Magnetic moments of NdFe2BAs (Cmcm)

The starting structure is that of SmRu2CP (Cmcm), with Sm replaced by Nd, Ru replaced by Fe, P replaced by As, and C replaced by B.

Method
VASP relaxed the atoms and the lattice in PBE, with PBE PAW potentials (B, Fe_pv, As, Nd_3), a 520 eV cutoff, Gaussian smearing of 0.1 eV and 7×7×4 k-points along the computed cell's own vectors. The spins are collinear and spin–orbit coupling is left out, so no moment has an orbital part. An atom's moment is the part within a sphere round it, so the atoms' moments needn't add up to the cell's. In a test, such moments on V to Ni lay typically 0.2 to 0.4 μB from measured ordered moments. In a test, a search of spin orders like the one below ended with antiparallel spins for three in four known antiferromagnets, and with parallel ones for seven in eight ferromagnets.

Computing times, on virtual CPUs of a shared server
Method | k-points | Work | Runs | Total CPU time
PBE (VASP) | 7×7×4 | 1 cell of 10 atoms, relaxed | 6 | 3 h
A total includes any relaxation, mostly from another method's geometry, and further runs for band edges, spin states, other properties or references, whose cells and meshes can differ.

The 4f electrons of Nd are frozen in the core, as in Nd³⁺, so no computed moment includes theirs. By Hund's rules the free ion has 3.27 μB, from spin and orbit together, and a crystal's field can lower that. The PBE formation energy is against the pure elements, each relaxed by the same method, and has no fitted corrections. In a test on known compounds, such values lay typically 0.05 eV per atom from measured enthalpies, and over 0.18 in one case of ten. It doesn't show whether the crystal is stable against other compounds.

Results
Net spin moment of the 10-atom cell, without the 4f electrons of Nd: PBE gives 2.52 μB
Formation energy: PBE gives −0.396 eV/atom
Volume: PBE gives 14.78 Å³ per atom

In PBE the state given has parallel spins, and no gap or one of under 0.1 eV. Its spins started with sizes of 3 μB on Fe. The crystal was first relaxed from a start with parallel spins, and two other patterns of signs were then tried at that geometry. The first state is the one given. The nearest other had antiparallel spins that cancel, and lay 3 meV per atom of Fe above it. So small a difference leaves the true order open. The relaxation kept the symmetry of the atoms and their starting spins. Any distortions of under 0.02 Å were then averaged out.

Structure
The crystal is orthorhombic (Cmcm). Its 10-atom cell in fractional coordinates:
a, b, c = 5.706, 5.706, 6.93 Å; α, β, γ = 90°, 90°, 139.1°
B 0.5 0.5 0
B 0.5 0.5 0.5
Fe 0.3291 0.6709 0.4353
Fe 0.6709 0.3291 0.5647
Fe 0.3291 0.6709 0.0647
Fe 0.6709 0.3291 0.9353
As 0.2304 0.7696 0.75
As 0.7696 0.2304 0.25
Nd 0.9485 0.0515 0.75
Nd 0.0515 0.9485 0.25

Spin moments in μB, without the 4f electrons of Nd, in the same order of atoms:
PBE: −0.08 −0.08 0.77 0.77 0.77 0.77 −0.03 −0.03 −0.06 −0.06